Relaxed structures: Sc4AgCu2Al

One point defect at a time was put into Sc4AgCu2Al: Al vacancy; Sc vacancy (8-fold site); Cu-on-Ag antisite. The perfect cell has 32 atoms. Its lattice was held, and the atoms relaxed.

Sc4AgCu2Al (R-3m), relaxed in r2SCAN:
{"group": "R-3m", "cell": {"a": 4.694, "c": 23.164}, "sites": [["Ag", "3a", 0, 0, 0], ["Al", "3b", 0, 0, 0.5], ["Cu", "6c", 0, 0, 0.2434], ["Sc", "6c", 0, 0, 0.124], ["Sc", "6c", 0, 0, 0.375]]}

Sc4AgCu2Al (R-3m), relaxed in PBEsol:
{"group": "R-3m", "cell": {"a": 4.652, "c": 22.982}, "sites": [["Ag", "3a", 0, 0, 0], ["Al", "3b", 0, 0, 0.5], ["Cu", "6c", 0, 0, 0.2431], ["Sc", "6c", 0, 0, 0.124], ["Sc", "6c", 0, 0, 0.3751]]}

A neutral Al vacancy in Sc4AgCu2Al (R-3m), 32-atom cell, relaxed in r2SCAN:
{"group": "R-3m", "cell": {"a": 9.388, "c": 23.164}, "sites": [["Ag", "3b", 0, 0, 0.5], ["Ag", "9d", 0, 0.5, 0.5], ["Al", "9e", 0, 0.5, 0], ["Cu", "6c", 0, 0, 0.2578], ["Cu", "18h", 0.0113, 0.5057, 0.2522], ["Sc", "6c", 0, 0, 0.1216], ["Sc", "6c", 0, 0, 0.3749], ["Sc", "18h", 0.0049, 0.5025, 0.8751], ["Sc", "18h", 0.0114, 0.5057, 0.6261]]}

A neutral Al vacancy in Sc4AgCu2Al (R-3m), 32-atom cell, relaxed in PBEsol:
{"group": "R-3m", "cell": {"a": 9.304, "c": 22.982}, "sites": [["Ag", "3a", 0, 0, 0], ["Ag", "9e", 0, 0.5, 0], ["Al", "9d", 0, 0.5, 0.5], ["Cu", "6c", 0, 0, 0.2419], ["Cu", "18h", 0.012, 0.506, 0.7521], ["Sc", "6c", 0, 0, 0.125], ["Sc", "6c", 0, 0, 0.3784], ["Sc", "18h", 0.0048, 0.5024, 0.3752], ["Sc", "18h", 0.0123, 0.5061, 0.1262]]}

A neutral Sc vacancy (8-fold site) in Sc4AgCu2Al (R-3m), 32-atom cell, relaxed in r2SCAN:
{"group": "R3m", "cell": {"a": 9.388, "c": 23.164}, "sites": [["Ag", "3a", 0, 0, 0.0137], ["Ag", "9b", 0.0096, 0.5048, 0.9944], ["Al", "3a", 0, 0, 0.504], ["Al", "9b", 0.0462, 0.5231, 0.5032], ["Cu", "3a", 0, 0, 0.2563], ["Cu", "3a", 0, 0, 0.7752], ["Cu", "9b", 0.0117, 0.5058, 0.7495], ["Cu", "9b", 0.0164, 0.5082, 0.2389], ["Sc", "3a", 0, 0, 0.1291], ["Sc", "3a", 0, 0, 0.3735], ["Sc", "3a", 0, 0, 0.6251], ["Sc", "9b", 0.011, 0.5055, 0.1208], ["Sc", "9b", 0.0122, 0.5061, 0.3782], ["Sc", "9b", 0.0128, 0.5064, 0.8724], ["Sc", "9b", 0.0177, 0.5088, 0.625]]}

A neutral Sc vacancy (8-fold site) in Sc4AgCu2Al (R-3m), 32-atom cell, relaxed in PBEsol:
{"group": "R3m", "cell": {"a": 9.304, "c": 22.982}, "sites": [["Ag", "3a", 0, 0, 0.9855], ["Ag", "9b", 0.1714, 0.3428, 0.3393], ["Al", "3a", 0, 0, 0.4959], ["Al", "9b", 0.1924, 0.3848, 0.8294], ["Cu", "3a", 0, 0, 0.2262], ["Cu", "3a", 0, 0, 0.7436], ["Cu", "9b", 0.173, 0.346, 0.5837], ["Cu", "9b", 0.1742, 0.3484, 0.0949], ["Sc", "3a", 0, 0, 0.3747], ["Sc", "3a", 0, 0, 0.6265], ["Sc", "3a", 0, 0, 0.8699], ["Sc", "9b", 0.1726, 0.3452, 0.2131], ["Sc", "9b", 0.1728, 0.3456, 0.955], ["Sc", "9b", 0.173, 0.3461, 0.4611], ["Sc", "9b", 0.1761, 0.3523, 0.7081]]}

A neutral Cu-on-Ag antisite in Sc4AgCu2Al (R-3m), 32-atom cell, relaxed in r2SCAN:
{"group": "R-3m", "cell": {"a": 9.388, "c": 23.164}, "sites": [["Ag", "9e", 0, 0.5, 0], ["Al", "3b", 0, 0, 0.5], ["Al", "9d", 0, 0.5, 0.5], ["Cu", "3a", 0, 0, 0], ["Cu", "6c", 0, 0, 0.2431], ["Cu", "18h", 0.0016, 0.5008, 0.2433], ["Sc", "6c", 0, 0, 0.1213], ["Sc", "6c", 0, 0, 0.3741], ["Sc", "18h", 0.0016, 0.5008, 0.8763], ["Sc", "18h", 0.0089, 0.5045, 0.626]]}

A neutral Cu-on-Ag antisite in Sc4AgCu2Al (R-3m), 32-atom cell, relaxed in PBEsol:
{"group": "R-3m", "cell": {"a": 9.304, "c": 22.982}, "sites": [["Ag", "9e", 0, 0.5, 0], ["Al", "3b", 0, 0, 0.5], ["Al", "9d", 0, 0.5, 0.5], ["Cu", "3a", 0, 0, 0], ["Cu", "6c", 0, 0, 0.2429], ["Cu", "18h", 0.0016, 0.5008, 0.243], ["Sc", "6c", 0, 0, 0.1212], ["Sc", "6c", 0, 0, 0.3742], ["Sc", "18h", 0.0014, 0.5007, 0.8764], ["Sc", "18h", 0.0088, 0.5044, 0.6259]]}
